Hexagonal K2Zn2CSe from first principles

This crystal was derived from K2Zn2CS (P-6m2; itself made from KZnP by substitution) by replacing S by Se.

Method
The geometry is from PBE (VASP, 520 eV cutoff) under symmetry constraints. Values from the machine-learned potential MACE-MPA-0 follow a separate relaxation.

Computing times, on virtual CPUs of a shared server
Method | k-points | One run
PBE (VASP) | 10×10×3 | 1.7 min on 1 CPU
MACE-MPA-0 | n/a | under 1 s on 1 CPU
One run is the wall time to compute the 6-atom cell from scratch, at fixed geometry with those k-points, plus any analysis of its bands, orbitals and charges, which differs between methods.

A machine-learned potential finds that this structure, once disturbed, distorts and gains at least 187 meV per atom. The density of states is a broadened average over interpolated bands, and can be 20% or more from the value at the Fermi level itself. In a related crystal, the density of states at E_F still moved on a denser k-mesh. The formation energy's elemental references include diamond-cubic C.

Structure
The crystal is hexagonal (P-6m2). Its primitive cell in extended XYZ format, in Å:
6
Lattice="4.0986 0 0 -2.0493 3.5495 0 0 0 10.5821" pbc="T T T"
C 2.049 1.183 5.291
Se 0 2.366 0
K 0 0 3.181
K 0 0 7.401
Zn 0 2.366 5.291
Zn 2.049 1.183 0

Properties
Method | Formation energy (eV/atom) | Volume per atom (Å³) | Density of states at E_F (states/eV per atom)
PBE | 0.301 | 25.66 | 0.47
MACE-MPA-0 | 0.207 | 26.03 | n/a

It has no band gap in PBE.

Stability
At 0 K, MACE-MPA-0 finds it unstable against strain. In PBE it is unstable against its elements.